Relaxed structures: In2GeSiO7

In In2GeSiO7, one In atom in 6 was replaced by Ti, Cd or Pb. All runs used one cell of 33 atoms, in which the atoms and the lattice relaxed.

In2GeSiO7 (Cm), relaxed in r2SCAN:
{"group": "Cm", "cell": {"a": 6.657, "b": 8.73, "c": 4.829, "beta": 102.5}, "sites": [["Ge", "2a", 0.2309, 0.5, 0.4069], ["In", "4b", 0.0025, 0.1928, 0.9998], ["O", "2a", 0.094, 0, 0.2982], ["O", "2a", 0.3895, 0.5, 0.7439], ["O", "2a", 0.4858, 0, 0.4756], ["O", "4b", 0.2428, 0.3323, 0.2134], ["O", "4b", 0.2669, 0.154, 0.7804], ["Si", "2a", 0.2756, 0, 0.5881]]}

Ti substituting for In in In2GeSiO7 (Cm), 1 in 6, spin-polarized, relaxed in r2SCAN:
33
Lattice="5.2901 0.0493 -5.0198 4.7469 -4.3588 4.4148 -4.7505 -4.2837 -4.3353" pbc="T T T"
O 3.861 -6.211 -6.032
O 0.759 -5.149 -5.905
Ti 0.138 -3.786 -4.787
In 3.879 -4.619 -4.601
In -3.078 -4.745 -4.454
O 5.615 -7.836 -4.033
O 2.111 -3.67 -4.002
O 5.88 -5.018 -3.921
O 6.674 -2.058 -3.708
O -1.036 -4.904 -3.571
O 3.347 -6.39 -3.428
O 0.085 -2.175 -3.305
Ge 2.566 -2.243 -3.064
Ge 6.112 -6.501 -3.032
O 4.286 -2.747 -3.044
Ge -0.664 -6.287 -2.585
Si 5.721 -2.238 -2.392
O 1.025 -6.385 -2.19
O -2.238 -2.441 -2.147
Si 2.617 -6.399 -1.973
Si -0.671 -2.212 -1.846
O 5.394 -6.473 -1.459
O 6.248 -3.435 -1.396
O 2.173 -2.113 -1.374
O 2.973 -7.729 -1.079
O 3.038 -5.054 -1.142
O -0.422 -0.816 -1.027
O -0.216 -3.505 -0.941
In 8.344 -3.722 -0.558
In 5.053 -4.771 -0.215
In 1.789 -3.755 -0.05
O 7.12 -5.051 0.558
O 3.764 -3.503 0.887

Ti substituting for In in In2GeSiO7 (Cm), 1 in 6, spin-polarized, relaxed in PBEsol:
33
Lattice="5.2776 0.0276 -5.0497 4.7469 -4.3796 4.4338 -4.7177 -4.2713 -4.3568" pbc="T T T"
O 3.849 -6.194 -6.068
O 0.712 -5.118 -5.979
Ti 0.185 -3.815 -4.822
In 3.9 -4.622 -4.601
In -3.06 -4.724 -4.498
O 5.61 -7.87 -4.082
O 2.054 -3.74 -4.024
O 5.896 -5.015 -3.887
O 6.665 -2.046 -3.734
O -0.908 -4.89 -3.613
O 3.381 -6.407 -3.443
O 0.168 -2.206 -3.307
Ge 6.121 -6.546 -3.057
O 4.228 -2.744 -3.129
Ge 2.464 -2.251 -3.094
Ge -0.613 -6.288 -2.577
Si 5.665 -2.247 -2.448
O -2.203 -2.504 -2.207
O 1.065 -6.483 -2.116
Si 2.672 -6.423 -1.97
Si -0.645 -2.232 -1.854
O 5.407 -6.558 -1.452
O 6.192 -3.413 -1.412
O 2.212 -2.113 -1.361
O 3.074 -7.75 -1.062
O 3.07 -5.057 -1.148
O -0.421 -0.817 -1.054
O -0.179 -3.53 -0.947
In 8.318 -3.746 -0.599
In 5.046 -4.775 -0.226
In 1.811 -3.754 -0.034
O 7.081 -5.061 0.532
O 3.759 -3.521 0.913

Cd substituting for In in In2GeSiO7 (Cm), 1 in 6, spin-polarized, relaxed in r2SCAN:
33
Lattice="5.3052 -0.0089 -5.0872 4.7334 -4.3772 4.3962 -4.7302 -4.3858 -4.4081" pbc="T T T"
O 4.08 -6.629 -6.234
O 1.734 -5.248 -5.9
In 3.686 -4.914 -4.977
Cd 0.319 -3.966 -4.711
In -3.136 -4.897 -4.545
O 5.606 -8.088 -4.096
O 5.714 -5.171 -4.123
O 2.492 -3.628 -3.863
O 3.403 -6.583 -3.563
O -1.185 -5.098 -3.65
O 0.059 -2.169 -3.291
Ge 6.013 -6.636 -3.211
Ge 2.731 -2.175 -2.966
Ge -0.69 -6.543 -2.803
O 1.025 -6.269 -2.708
O 4.413 -1.97 -2.572
O -2.306 -2.334 -2.284
Si 5.989 -2.184 -2.328
Si 2.534 -6.531 -2.166
Si -0.755 -2.24 -1.871
O 5.36 -6.591 -1.605
O 6.269 -3.554 -1.469
O 2.01 -2.202 -1.378
O 2.67 -7.893 -1.313
O 2.947 -5.227 -1.244
O -0.364 -3.577 -1.008
O -0.481 -0.888 -0.984
In 8.328 -3.885 -0.559
In 5.003 -4.923 -0.361
In 1.686 -3.899 -0.132
O 7.029 -5.125 0.51
O 3.731 -3.643 0.731
O 1.388 -2.242 1.282

Cd substituting for In in In2GeSiO7 (Cm), 1 in 6, spin-polarized, relaxed in PBEsol:
33
Lattice="5.2405 -0.0102 -5.152 4.6453 -4.3939 4.4193 -4.6401 -4.4005 -4.4315" pbc="T T T"
O 4.048 -6.64 -6.262
O 1.649 -5.274 -5.977
In 3.591 -4.917 -5.044
Cd 0.262 -3.954 -4.809
In -3.05 -4.906 -4.552
O 5.586 -5.131 -4.171
O 5.558 -8.11 -4.135
O 2.353 -3.7 -3.89
O 3.418 -6.6 -3.586
O -1.125 -5.09 -3.623
Ge 5.905 -6.615 -3.269
O 0.212 -2.158 -3.278
Ge 2.565 -2.2 -3.019
Ge -0.739 -6.597 -2.806
O 4.325 -2.11 -2.811
O 1.013 -6.466 -2.725
Si 5.879 -2.215 -2.394
Si 2.535 -6.581 -2.188
Si -0.707 -2.205 -1.906
O 5.369 -6.587 -1.609
O 6.171 -3.574 -1.505
O 2.746 -7.946 -1.311
O 2.893 -5.255 -1.267
O 2.073 -2.205 -1.33
O -0.395 -3.559 -1.018
O -0.437 -0.861 -0.983
In 8.211 -3.897 -0.584
In 4.924 -4.929 -0.371
In 1.64 -3.918 -0.141
O 6.916 -5.095 0.517
O 3.633 -3.706 0.754
O 1.457 -2.245 1.319
O 2.419 -6.612 1.969

Pb substituting for In in In2GeSiO7 (Cm), 1 in 6, spin-polarized, relaxed in r2SCAN:
33
Lattice="5.3643 -0.004 -5.1138 4.7334 -4.3803 4.37 -4.7376 -4.3955 -4.3809" pbc="T T T"
O 1.858 -5.262 -5.972
In 3.769 -4.931 -5.008
Pb 0.328 -4.005 -4.728
In -3.185 -4.923 -4.528
O 5.773 -5.179 -4.163
O 5.651 -8.106 -4.089
O 2.549 -3.613 -3.89
O 6.704 -2.295 -3.863
O 3.418 -6.588 -3.581
O -1.277 -5.107 -3.532
O 0.056 -2.169 -3.314
Ge 6.08 -6.637 -3.248
Ge 2.783 -2.16 -2.957
Ge -0.688 -6.576 -2.767
O 1.026 -6.235 -2.752
O 4.459 -1.93 -2.532
Si 6.045 -2.202 -2.379
O -2.306 -2.314 -2.265
Si 2.537 -6.522 -2.196
Si -0.748 -2.239 -1.884
O 5.421 -6.563 -1.636
O 6.311 -3.554 -1.494
O 2.046 -2.202 -1.383
O 2.648 -7.884 -1.317
O 2.961 -5.223 -1.272
O -1.183 -6.674 -1.111
O -0.356 -3.587 -1.033
O -0.479 -0.894 -0.98
In 8.376 -3.896 -0.588
In 5.034 -4.907 -0.377
In 1.693 -3.91 -0.158
O 7.073 -5.128 0.479
O 3.749 -3.64 0.705

Pb substituting for In in In2GeSiO7 (Cm), 1 in 6, spin-polarized, relaxed in PBEsol:
33
Lattice="5.3416 0.0017 -5.1423 4.7007 -4.3905 4.3858 -4.7111 -4.4094 -4.3936" pbc="T T T"
O 1.836 -5.265 -5.992
In 3.741 -4.934 -5.034
Pb 0.312 -4.011 -4.758
In -3.162 -4.934 -4.538
O 5.726 -5.16 -4.177
O 5.617 -8.132 -4.11
O 2.511 -3.637 -3.901
O 3.438 -6.602 -3.59
O -1.262 -5.108 -3.536
Ge 6.025 -6.64 -3.273
O 0.105 -2.175 -3.32
Ge 2.735 -2.165 -2.977
Ge -0.709 -6.604 -2.775
O 1.023 -6.293 -2.785
O 4.427 -1.933 -2.573
Si 6.016 -2.205 -2.396
O -2.286 -2.306 -2.332
Si 2.535 -6.548 -2.205
Si -0.734 -2.239 -1.896
O 5.408 -6.572 -1.635
O 6.278 -3.565 -1.505
O 2.033 -2.206 -1.373
O 2.67 -7.918 -1.318
O 2.94 -5.236 -1.278
O -1.18 -6.688 -1.1
O -0.363 -3.596 -1.033
O -0.474 -0.885 -0.985
In 8.326 -3.901 -0.599
In 5.001 -4.913 -0.384
In 1.676 -3.921 -0.157
O 7.021 -5.115 0.485
O 3.709 -3.671 0.714
O 1.366 -2.293 1.265
